Relaxed structures: AlAs

In AlAs, every As atom was replaced by N, P or Sb. Each began in the structure of AlAs, and the atoms and the lattice relaxed within its symmetry.

AlAs (F-43m), relaxed in optB86b-vdW (VASP):
{"group": "F-43m", "cell": {"a": 5.709}, "sites": [["Al", "4a", 0, 0, 0], ["As", "4d", 0.25, 0.25, 0.75]]}

AlN (F-43m), relaxed in optB88-vdW (CP2K):
{"group": "F-43m", "cell": {"a": 4.391}, "sites": [["Al", "4a", 0, 0, 0], ["N", "4d", 0.25, 0.25, 0.75]]}

AlP (F-43m), relaxed in optB88-vdW (CP2K):
{"group": "F-43m", "cell": {"a": 5.503}, "sites": [["Al", "4a", 0, 0, 0], ["P", "4d", 0.25, 0.25, 0.75]]}

AlSb (F-43m), relaxed in optB86b-vdW (VASP):
{"group": "F-43m", "cell": {"a": 6.201}, "sites": [["Al", "4a", 0, 0, 0], ["Sb", "4d", 0.25, 0.25, 0.75]]}

AlP (F-43m), held on the lattice of AlAs, relaxed in PBEsol (ABINIT):
{"group": "F-43m", "cell": {"a": 5.674}, "sites": [["Al", "4a", 0, 0, 0], ["P", "4d", 0.25, 0.25, 0.75]]}

AlP (F-43m), held on the lattice of AlAs, relaxed in optB86b-vdW (VASP):
{"group": "F-43m", "cell": {"a": 5.709}, "sites": [["Al", "4a", 0, 0, 0], ["P", "4d", 0.25, 0.25, 0.75]]}

AlP (F-43m), held on the lattice of AlAs, relaxed in optB88-vdW (CP2K):
{"group": "F-43m", "cell": {"a": 5.731}, "sites": [["Al", "4a", 0, 0, 0], ["P", "4d", 0.25, 0.25, 0.75]]}
